Relaxed structures: NbMo

Films of NbMo with (100) faces were cut to different thicknesses. Each has the bulk's composition, and bare surfaces. The in-plane lattice was held at the bulk's, and all atoms relaxed.

The (100) surface of NbMo (Cmmm), 4.8 Å film, relaxed in PBEsol (VASP):
6
Lattice="4.4841 0 0 0 4.5421 0 0 0 16.1925" pbc="T T F"
Nb 0 2.271 6.632
Mo 2.242 0 6.727
Nb 0 0 8.096
Mo 2.242 2.271 8.096
Mo 2.242 0 9.466
Nb 0 2.271 9.56

The (100) surface of NbMo (Cmmm), 6.4 Å film, relaxed in PBEsol (VASP):
8
Lattice="4.4841 0 0 0 4.5421 0 0 0 17.7888" pbc="T T F"
Nb 0 2.271 6.534
Mo 2.242 0 6.75
Mo 2.242 2.271 8.026
Nb 0 0 8.076
Nb 0 2.271 9.712
Mo 2.242 0 9.763
Mo 2.242 2.271 11.039
Nb 0 0 11.255

The (100) surface of NbMo (Cmmm), 8.0 Å film, relaxed in PBEsol (VASP):
10
Lattice="4.4841 0 0 0 4.5421 0 0 0 19.3851" pbc="T T F"
Nb 0 2.271 6.551
Mo 2.242 0 6.751
Nb 0 0 8.059
Mo 2.242 2.271 8.057
Mo 2.242 0 9.693
Nb 0 2.271 9.693
Nb 0 0 11.326
Mo 2.242 2.271 11.328
Mo 2.242 0 12.634
Nb 0 2.271 12.834

The (100) surface of NbMo (Cmmm), 9.6 Å film, relaxed in PBEsol (VASP):
12
Lattice="4.4841 0 0 0 4.5421 0 0 0 20.9814" pbc="T T F"
Nb 0 2.271 6.532
Mo 2.242 0 6.732
Mo 2.242 2.271 8.047
Nb 0 0 8.087
Nb 0 2.271 9.633
Mo 2.242 0 9.7
Nb 0 0 11.349
Mo 2.242 2.271 11.281
Mo 2.242 0 12.934
Nb 0 2.271 12.894
Mo 2.242 2.271 14.25
Nb 0 0 14.449
